Relaxed structures: W2CoPt4Cu

In W2CoPt4Cu, one Cu atom in 4 was replaced by Mn, Cd or Au. All runs used one cell of 32 atoms, in which the atoms and the lattice relaxed.

W2CoPt4Cu (Pmmm), spin-polarized, relaxed in r2SCAN:
{"group": "Pmmm", "cell": {"a": 3.839, "b": 3.843, "c": 7.821}, "sites": [["Co", "1f", 0.5, 0.5, 0], ["Cu", "1h", 0.5, 0.5, 0.5], ["Pt", "2r", 0, 0.5, 0.248], ["Pt", "2s", 0.5, 0, 0.2481], ["W", "1a", 0, 0, 0], ["W", "1c", 0, 0, 0.5]]}

W2CoPt4Cu (Pmmm), spin-polarized, relaxed in PBEsol:
{"group": "Pmmm", "cell": {"a": 3.815, "b": 3.816, "c": 7.778}, "sites": [["Co", "1f", 0.5, 0.5, 0], ["Cu", "1h", 0.5, 0.5, 0.5], ["Pt", "2r", 0, 0.5, 0.2471], ["Pt", "2s", 0.5, 0, 0.2472], ["W", "1a", 0, 0, 0], ["W", "1c", 0, 0, 0.5]]}

Mn substituting for Cu in W2CoPt4Cu (Pmmm), 1 in 4, spin-polarized, relaxed in r2SCAN:
32
Lattice="-7.6792 0 0 0 -7.6736 0 0 -3.8368 7.8494" pbc="T T T"
Co -5.759 -5.755 0.006
Co -1.92 -1.918 0.035
Pt -5.759 -7.669 1.932
Pt -7.676 -5.755 1.934
Pt -3.843 -5.755 1.934
Pt -5.759 -3.841 1.932
Pt -1.92 -7.668 1.954
Pt -1.92 -3.843 1.954
Pt -7.677 -1.918 1.953
Pt -3.841 -1.918 1.953
Cu -1.92 -9.592 3.944
W -7.665 -7.659 3.925
W -3.854 -7.659 3.925
Mn -5.759 -5.755 3.924
Cu -1.92 -5.755 3.906
W -7.665 -3.852 3.925
W -3.854 -3.852 3.925
Cu -5.759 -1.918 3.905
Pt -7.676 -9.592 5.908
Pt -3.843 -9.592 5.908
Pt -5.759 -7.674 5.909
Pt -1.92 -7.669 5.905
Pt -7.677 -5.755 5.91
Pt -3.841 -5.755 5.91
Pt -5.759 -3.837 5.909
Pt -1.92 -3.841 5.905
Co -1.92 -9.592 7.838
W -3.835 -7.669 7.846
W -0.005 -7.669 7.846
Co -5.759 -5.755 7.839
W -3.835 -3.841 7.846
W -0.005 -3.841 7.846

Mn substituting for Cu in W2CoPt4Cu (Pmmm), 1 in 4, spin-polarized, relaxed in PBEsol:
32
Lattice="-7.6029 0 0 0 -7.599 0 0 -3.7995 7.8065" pbc="T T T"
Co -5.702 -5.699 0.004
W -3.781 -3.799 0
W -0.02 -3.799 0
Co -1.901 -1.9 0.029
W -3.781 -0.001 0
W -0.02 -0.001 0
Pt -5.702 -7.578 1.917
Pt -1.901 -7.597 1.943
Pt -7.582 -5.699 1.936
Pt -3.822 -5.699 1.936
Pt -5.702 -3.821 1.917
Pt -1.901 -3.801 1.943
Pt -3.802 -1.9 1.939
Pt 0.001 -1.9 1.939
W -7.546 -7.553 3.903
W -3.858 -7.553 3.903
Mn -5.702 -5.699 3.903
Cu -1.901 -5.699 3.902
W -7.546 -3.846 3.903
W -3.858 -3.846 3.903
Cu -5.702 -1.9 3.904
Cu -1.901 -1.9 3.903
Pt -3.801 -9.499 5.875
Pt 0 -9.499 5.875
Pt -5.702 -7.579 5.885
Pt -1.901 -7.597 5.857
Pt -7.581 -5.699 5.875
Pt -3.823 -5.699 5.875
Pt -5.702 -3.819 5.885
Pt -1.901 -3.802 5.857
Co -1.901 -9.499 7.777
Co -5.702 -5.699 7.803

Cd substituting for Cu in W2CoPt4Cu (Pmmm), 1 in 4, spin-polarized, relaxed in r2SCAN:
32
Lattice="-7.7299 0 0 0 -7.7146 0 0 -3.8573 7.8624" pbc="T T T"
Co -5.797 -5.786 0.014
W -7.713 -3.857 0
W -3.882 -3.857 0
Co -1.932 -1.929 0.003
W -7.713 0 0
W -3.882 0 0
Pt -5.797 -7.749 1.914
Pt -1.932 -7.717 1.925
Pt -3.83 -5.786 1.916
Pt -0.035 -5.786 1.916
Pt -1.932 -3.855 1.925
Pt -5.797 -3.823 1.914
Pt -3.859 -1.929 1.927
Pt -0.006 -1.929 1.927
W -3.781 -7.793 3.931
W -0.084 -7.793 3.931
Cd -5.797 -5.786 3.931
Cu -1.932 -5.786 3.931
W -3.781 -3.779 3.931
W -0.084 -3.779 3.931
Cu -5.797 -1.929 3.931
Cu -1.932 -1.929 3.931
Pt -3.859 -9.643 5.936
Pt -0.006 -9.643 5.936
Pt -5.797 -7.749 5.947
Pt -1.932 -7.717 5.936
Pt -3.83 -5.786 5.947
Pt -0.035 -5.786 5.947
Pt -1.932 -3.855 5.936
Pt -5.797 -3.823 5.947
Co -5.797 -5.786 7.849
Co -1.932 -9.643 7.859

Cd substituting for Cu in W2CoPt4Cu (Pmmm), 1 in 4, spin-polarized, relaxed in PBEsol:
32
Lattice="-7.6754 0 0 0 -7.6661 0 0 -3.8331 7.8149" pbc="T T T"
Co -5.757 -5.75 0.01
W -7.654 -3.833 0
W -3.859 -3.833 0
Co -1.919 -1.917 0.002
W -7.654 0 0
W -3.859 0 0
Pt -5.757 -7.701 1.905
Pt -1.919 -7.666 1.905
Pt -3.803 -5.75 1.901
Pt -0.035 -5.75 1.901
Pt -5.757 -3.798 1.905
Pt -1.919 -3.833 1.905
Pt -3.832 -1.917 1.906
Pt -0.005 -1.917 1.906
W -3.755 -7.742 3.907
W -0.082 -7.742 3.907
Cd -5.757 -5.75 3.907
Cu -1.919 -5.75 3.907
W -3.755 -3.757 3.907
W -0.082 -3.757 3.907
Cu -5.757 -1.917 3.908
Cu -1.919 -1.917 3.907
Pt -3.832 -9.583 5.906
Pt -0.005 -9.583 5.906
Pt -5.757 -7.701 5.913
Pt -1.919 -7.666 5.913
Pt -3.802 -5.75 5.911
Pt -0.036 -5.75 5.911
Pt -5.757 -3.799 5.913
Pt -1.919 -3.833 5.913
Co -1.919 -9.583 7.813
Co -5.757 -5.75 7.805

Au substituting for Cu in W2CoPt4Cu (Pmmm), 1 in 4, spin-polarized, relaxed in r2SCAN:
{"group": "Cmmm", "cell": {"a": 7.713, "b": 15.683, "c": 7.725}, "sites": [["Au", "2b", 0, 0.5, 0], ["Co", "4i", 0, 0.2499, 0], ["Co", "4j", 0, 0.2496, 0.5], ["Cu", "2a", 0, 0, 0], ["Cu", "2c", 0, 0.5, 0.5], ["Cu", "2d", 0, 0, 0.5], ["Pt", "8n", 0, 0.1255, 0.2516], ["Pt", "8n", 0, 0.3705, 0.2545], ["Pt", "8p", 0.2454, 0.1288, 0], ["Pt", "8q", 0.2486, 0.1259, 0.5], ["W", "8m", 0.25, 0.25, 0.25], ["W", "8o", 0.2453, 0, 0.2557]]}

Au substituting for Cu in W2CoPt4Cu (Pmmm), 1 in 4, spin-polarized, relaxed in PBEsol:
32
Lattice="-7.667 0 0 0 -7.6656 0 0 -3.8328 7.7964" pbc="T T T"
Co -5.75 -5.749 0.001
Co -1.917 -5.749 0.007
W -7.664 -3.833 0
W -3.836 -3.833 0
Co -5.75 -1.916 -0.001
W -7.664 0 0
W -3.836 0 0
Pt -5.75 -7.697 1.895
Pt -1.917 -7.673 1.919
Pt -3.804 -5.749 1.891
Pt -0.03 -5.749 1.891
Pt -5.75 -3.802 1.895
Pt -1.917 -3.825 1.919
Pt -3.824 -1.916 1.92
Pt -0.009 -1.916 1.92
W -3.785 -7.71 3.898
W -0.049 -7.71 3.898
Au -5.75 -5.749 3.898
Cu -1.917 -5.749 3.899
W -3.785 -3.789 3.898
W -0.049 -3.789 3.898
Cu -5.75 -1.916 3.898
Cu -1.917 -1.916 3.898
Pt -3.825 -9.582 5.873
Pt -0.009 -9.582 5.873
Pt -5.75 -7.696 5.905
Pt -1.917 -7.674 5.881
Pt -3.803 -5.749 5.903
Pt -0.03 -5.749 5.903
Pt -5.75 -3.802 5.905
Pt -1.917 -3.825 5.881
Co -1.917 -5.749 7.789
